Relaxed structures: MgCd2HgTe4

In MgCd2HgTe4, one Hg atom in 4 was replaced by Al or Ga. All runs used one cell of 32 atoms, in which the atoms and the lattice relaxed.

MgCd2HgTe4 (I-42m), relaxed in r2SCAN+D3(BJ)-ATM:
{"group": "I-42m", "cell": {"a": 6.53, "c": 12.935}, "sites": [["Cd", "4d", 0, 0.5, 0.25], ["Hg", "2b", 0, 0, 0.5], ["Mg", "2a", 0, 0, 0], ["Te", "8i", 0.2464, 0.2464, 0.124]]}

Al substituting for Hg in MgCd2HgTe4 (I-42m), 1 in 4, relaxed in r2SCAN:
{"group": "I-4m2", "cell": {"a": 9.284, "c": 25.959}, "sites": [["Al", "2a", 0, 0, 0], ["Cd", "16j", 0.2421, 0.2513, 0.8751], ["Hg", "2b", 0, 0, 0.5], ["Hg", "2c", 0, 0.5, 0.25], ["Hg", "2d", 0, 0.5, 0.75], ["Mg", "4e", 0, 0, 0.2563], ["Mg", "4f", 0, 0.5, 0.5012], ["Te", "8i", 0, 0.238, 0.0578], ["Te", "8i", 0, 0.2387, 0.8096], ["Te", "8i", 0, 0.2509, 0.3165], ["Te", "8i", 0, 0.2577, 0.5621]]}

Al substituting for Hg in MgCd2HgTe4 (I-42m), 1 in 4, relaxed in PBEsol:
{"group": "I-4m2", "cell": {"a": 9.22, "c": 25.629}, "sites": [["Al", "2a", 0, 0, 0], ["Cd", "16j", 0.2432, 0.2508, 0.8752], ["Hg", "2b", 0, 0, 0.5], ["Hg", "2c", 0, 0.5, 0.25], ["Hg", "2d", 0, 0.5, 0.75], ["Mg", "4e", 0, 0, 0.2558], ["Mg", "4f", 0, 0.5, 0.5012], ["Te", "8i", 0, 0.2386, 0.0586], ["Te", "8i", 0, 0.2419, 0.8099], ["Te", "8i", 0, 0.253, 0.3159], ["Te", "8i", 0, 0.2541, 0.5622]]}

Al substituting for Hg in MgCd2HgTe4 (I-42m), 1 in 4, relaxed in r2SCAN+D3(BJ)-ATM:
{"group": "I-4m2", "cell": {"a": 9.24, "c": 25.802}, "sites": [["Al", "2a", 0, 0, 0], ["Cd", "16j", 0.2416, 0.2511, 0.8751], ["Hg", "2b", 0, 0, 0.5], ["Hg", "2c", 0, 0.5, 0.25], ["Hg", "2d", 0, 0.5, 0.75], ["Mg", "4e", 0, 0, 0.2568], ["Mg", "4f", 0, 0.5, 0.501], ["Te", "8i", 0, 0.2382, 0.8093], ["Te", "8i", 0, 0.2382, 0.0579], ["Te", "8i", 0, 0.2514, 0.3166], ["Te", "8i", 0, 0.2581, 0.5622]]}

Ga substituting for Hg in MgCd2HgTe4 (I-42m), 1 in 4, spin-polarized, relaxed in r2SCAN:
{"group": "I-4m2", "cell": {"a": 9.28, "c": 25.981}, "sites": [["Cd", "16j", 0.2494, 0.2496, 0.1247], ["Ga", "2a", 0, 0, 0], ["Hg", "2b", 0, 0, 0.5], ["Hg", "2c", 0, 0.5, 0.25], ["Hg", "2d", 0, 0.5, 0.75], ["Mg", "4e", 0, 0, 0.2505], ["Mg", "4f", 0, 0.5, 0.5], ["Te", "8i", 0, 0.246, 0.812], ["Te", "8i", 0, 0.2473, 0.3125], ["Te", "8i", 0, 0.2496, 0.0604], ["Te", "8i", 0, 0.2536, 0.562]]}

Ga substituting for Hg in MgCd2HgTe4 (I-42m), 1 in 4, spin-polarized, relaxed in PBEsol:
{"group": "I-4m2", "cell": {"a": 9.218, "c": 25.661}, "sites": [["Cd", "16j", 0.2486, 0.2493, 0.8754], ["Ga", "2a", 0, 0, 0], ["Hg", "2b", 0, 0, 0.5], ["Hg", "2c", 0, 0.5, 0.25], ["Hg", "2d", 0, 0.5, 0.75], ["Mg", "4e", 0, 0, 0.2514], ["Mg", "4f", 0, 0.5, 0.5006], ["Te", "8i", 0, 0.2466, 0.8119], ["Te", "8i", 0, 0.2479, 0.0602], ["Te", "8i", 0, 0.2495, 0.3133], ["Te", "8i", 0, 0.2521, 0.5623]]}

Ga substituting for Hg in MgCd2HgTe4 (I-42m), 1 in 4, spin-polarized, relaxed in r2SCAN+D3(BJ)-ATM:
{"group": "I-4m2", "cell": {"a": 9.237, "c": 25.834}, "sites": [["Cd", "16j", 0.2493, 0.2493, 0.1247], ["Ga", "2a", 0, 0, 0], ["Hg", "2b", 0, 0, 0.5], ["Hg", "2c", 0, 0.5, 0.25], ["Hg", "2d", 0, 0.5, 0.75], ["Mg", "4e", 0, 0, 0.2508], ["Mg", "4f", 0, 0.5, 0.5002], ["Te", "8i", 0, 0.2455, 0.8119], ["Te", "8i", 0, 0.2474, 0.3126], ["Te", "8i", 0, 0.2494, 0.0601], ["Te", "8i", 0, 0.2537, 0.562]]}
